Relaxed structures: Ti2Cl3I3

A uniaxial stress strained Ti2Cl3I3 along [010]. Positive strain is tensile. Indices refer to the conventional cell of the ordered crystal (Pm). The atoms and the rest of the lattice relaxed, so that the only stress is the imposed one.

Ti2Cl3I3 (Pm), +0.75% uniaxial strain along [010], spin-polarized, relaxed in PBE+D3(BJ) (VASP):
{"group": "Pm", "cell": {"a": 6.343, "b": 5.977, "c": 6.969, "beta": 116.32}, "sites": [["Cl", "1a", 0.7185, 0, 0.0231], ["Cl", "1b", 0.3065, 0.5, 0.0155], ["Cl", "1b", 0.9648, 0.5, 0.2685], ["I", "1a", 0.0371, 0, 0.6899], ["I", "1a", 0.3407, 0, 0.3168], ["I", "1b", 0.6392, 0.5, 0.6842], ["Ti", "2c", 0.9967, 0.2645, 0.0009]]}

Ti2Cl3I3 (Pm), +1.5% uniaxial strain along [010], spin-polarized, relaxed in PBE+D3(BJ) (VASP):
{"group": "Pm", "cell": {"a": 6.344, "b": 6.022, "c": 6.953, "beta": 116.37}, "sites": [["Cl", "1a", 0.7203, 0, 0.0227], ["Cl", "1b", 0.3061, 0.5, 0.0153], ["Cl", "1b", 0.9648, 0.5, 0.2699], ["I", "1a", 0.0374, 0, 0.6913], ["I", "1a", 0.3398, 0, 0.3155], ["I", "1b", 0.6394, 0.5, 0.6829], ["Ti", "2c", 0.9961, 0.2679, 0.0012]]}

Ti2Cl3I3 (Pm), +2.25% uniaxial strain along [010], spin-polarized, relaxed in PBE+D3(BJ) (VASP):
{"group": "Pm", "cell": {"a": 6.345, "b": 6.066, "c": 6.935, "beta": 116.45}, "sites": [["Cl", "1a", 0.7216, 0, 0.0224], ["Cl", "1b", 0.3055, 0.5, 0.0151], ["Cl", "1b", 0.9648, 0.5, 0.2708], ["I", "1a", 0.0371, 0, 0.6919], ["I", "1a", 0.3394, 0, 0.3153], ["I", "1b", 0.6398, 0.5, 0.6819], ["Ti", "2c", 0.996, 0.2695, 0.0013]]}

Ti2Cl3I3 (Pm), +2.25% uniaxial strain along [010], other dimensions held, spin-polarized, relaxed in PBE+D3(BJ) (VASP):
{"group": "Pm", "cell": {"a": 6.343, "b": 6.066, "c": 6.986, "beta": 116.24}, "sites": [["Cl", "1a", 0.7216, 0, 0.0221], ["Cl", "1b", 0.3057, 0.5, 0.0154], ["Cl", "1b", 0.9632, 0.5, 0.268], ["I", "1a", 0.0386, 0, 0.6944], ["I", "1a", 0.3379, 0, 0.3134], ["I", "1b", 0.641, 0.5, 0.6842], ["Ti", "2c", 0.996, 0.2695, 0.0013]]}
